Computed properties of Cs2BaMgI2Br4 (I4/mmm)

Cs2BaMgI2Br4 was modelled from Cs2CaMgBr6 (Fm-3m) by replacing 33.3% of the Br by I in an ordered pattern, then replacing Ca by Ba.

Method
Our DFT code relaxed the cell in r2SCAN, with our DFT code's soft PAW datasets, plane waves to 500 eV, Gaussian smearing of 0.02 eV. A copy was also relaxed with PBEsol (our DFT code) and the machine-learned potential MACE-MPA-0+D3(BJ).

Computing times, on virtual CPUs of a shared Intel Xeon server
Method | k-points | One run
r2SCAN (our DFT code) | 4×4×4 | 3 min on 1 CPU
PBEsol (our DFT code) | 4×4×4 | 99 s on 1 CPU
r2SCAN+SOC (our DFT code) | 4×4×4 | 3.6 min on 2 CPUs
DD-r2SCANH (VASP) | 2×2×2 | not given
HSE06 (VASP) | 2×2×2 | not given
MACE-MPA-0+D3(BJ) | n/a | under 1 s on 1 CPU
One run is the wall time to compute the 10-atom cell from scratch, at fixed geometry with those k-points, plus any analysis of its bands, orbitals and charges, which differs between methods. One run of DD-r2SCANH (VASP) leaves out the run for its permittivity. Semilocal runs correct the energies, forces and stresses of HSE06 (VASP) for a coarse k-mesh, and a single run's time leaves them out.

A machine-learned potential finds that this structure, once disturbed, distorts and gains at least 13 meV per atom. Spin-orbit coupling is left out of the properties listed below, though the crystal holds I. The formation energy's elemental references include the Br2 molecule and the I2 molecule.

Properties
Method | Band gap (eV) | Formation energy (eV/atom) | Volume per atom (Å³) | Harmonic-mean electron mass (m_e)
r2SCAN | 4.57 | −2.062 | 42.31 | 0.323
PBEsol | 3.82 | −1.847 | 40.68 | 0.300
MACE-MPA-0+D3(BJ) | n/a | −1.987 | 41.66 | n/a

In r2SCAN the gap is direct; the valence edge is mainly I p and Br p. The hybrid DD-r2SCANH in the program VASP disagrees on the band gap, giving 6.49 eV.

Stability
At 0 K, r2SCAN finds it unstable, with imaginary vibration at the zone centre (down to 30i cm⁻¹).

Structure
data_Cs2BaMgI2Br4
_symmetry_space_group_name_H-M 'I4/mmm'
_symmetry_Int_Tables_number 139
_cell_length_a 8.177
_cell_length_b 8.177
_cell_length_c 12.656
_cell_angle_alpha 90
_cell_angle_beta 90
_cell_angle_gamma 90
loop_
_atom_site_label
_atom_site_fract_x
_atom_site_fract_y
_atom_site_fract_z
Mg1 0 0 0.5
Ba1 0 0 0
I1 0 0 0.2655
Br1 0.2709 0.2709 0
Cs1 0 0.5 0.25